Relaxed structures: InGaN2

In strained InGaN2, one N atom in 18 (next to 1 Ga and 3 In) was replaced by C, O or Si. All runs used one cell of 36 atoms, in which the atoms and the lattice normal to the strained plane relaxed.

InGaN2 (P3m1), under +0.75% of biaxial strain in the (0001) plane (on the ordered crystal's own axes), relaxed in LDA (Quantum ESPRESSO):
{"group": "P3m1", "cell": {"a": 3.349, "c": 5.419}, "sites": [["Ga", "1a", 0, 0, 0.5037], ["In", "1b", "1/3", "2/3", 0.0016], ["N", "1a", 0, 0, 0.8564], ["N", "1b", "1/3", "2/3", 0.3983]]}

C substituting for N (next to 1 Ga and 3 In) in InGaN2 (P3m1), under +0.75% of biaxial strain in the (0001) plane (on the ordered crystal's own axes), 1 in 18, spin-polarized, relaxed in LDA (Quantum ESPRESSO):
{"group": "R3m", "cell": {"a": 10.047, "c": 16.346}, "sites": [["C", "3a", 0, 0, 0.7157], ["Ga", "3a", 0, 0, 0.1653], ["Ga", "3a", 0, 0, 0.4984], ["Ga", "3a", 0, 0, 0.8333], ["Ga", "18c", 0.001, 0.3334, 0.4987], ["In", "9b", 0.2217, 0.1108, 0.6644], ["In", "9b", 0.2218, 0.4435, 0.6671], ["In", "9b", 0.2218, 0.1109, 0.332], ["N", "3a", 0, 0, 0.0483], ["N", "3a", 0, 0, 0.3809], ["N", "9b", 0.2212, 0.4424, 0.5361], ["N", "9b", 0.2216, 0.4433, 0.1993], ["N", "9b", 0.2221, 0.4441, 0.867], ["N", "18c", 0.0002, 0.3323, 0.3814]]}

O substituting for N (next to 1 Ga and 3 In) in InGaN2 (P3m1), under +0.75% of biaxial strain in the (0001) plane (on the ordered crystal's own axes), 1 in 18, relaxed in LDA (Quantum ESPRESSO):
{"group": "R3m", "cell": {"a": 10.047, "c": 16.335}, "sites": [["Ga", "3a", 0, 0, 0.1656], ["Ga", "3a", 0, 0, 0.498], ["Ga", "3a", 0, 0, 0.8372], ["Ga", "18c", 0.0001, 0.3343, 0.4988], ["In", "9b", 0.2203, 0.4406, 0.3309], ["In", "9b", 0.2219, 0.111, 0.9992], ["In", "9b", 0.222, 0.4439, 0.9995], ["N", "3a", 0, 0, 0.0482], ["N", "3a", 0, 0, 0.381], ["N", "9b", 0.2211, 0.1105, 0.8666], ["N", "9b", 0.2218, 0.1109, 0.5334], ["N", "9b", 0.2222, 0.4444, 0.8675], ["N", "18c", 0.0003, 0.3319, 0.7148], ["O", "3a", 0, 0, 0.7174]]}

Si substituting for N (next to 1 Ga and 3 In) in InGaN2 (P3m1), under +0.75% of biaxial strain in the (0001) plane (on the ordered crystal's own axes), 1 in 18, spin-polarized, relaxed in LDA (Quantum ESPRESSO):
{"group": "R3m", "cell": {"a": 10.047, "c": 16.698}, "sites": [["Ga", "3a", 0, 0, 0.1646], ["Ga", "3a", 0, 0, 0.4956], ["Ga", "3a", 0, 0, 0.8542], ["Ga", "18c", 0.0039, 0.3353, 0.4973], ["In", "9b", 0.2127, 0.4254, 0.3208], ["In", "9b", 0.2197, 0.4394, 0.6713], ["In", "9b", 0.2222, 0.4444, 0.9976], ["N", "3a", 0, 0, 0.0489], ["N", "3a", 0, 0, 0.3796], ["N", "9b", 0.2188, 0.4376, 0.5425], ["N", "9b", 0.2205, 0.441, 0.1942], ["N", "9b", 0.2214, 0.4429, 0.8667], ["N", "18c", 0.0007, 0.3299, 0.3822], ["Si", "3a", 0, 0, 0.7214]]}
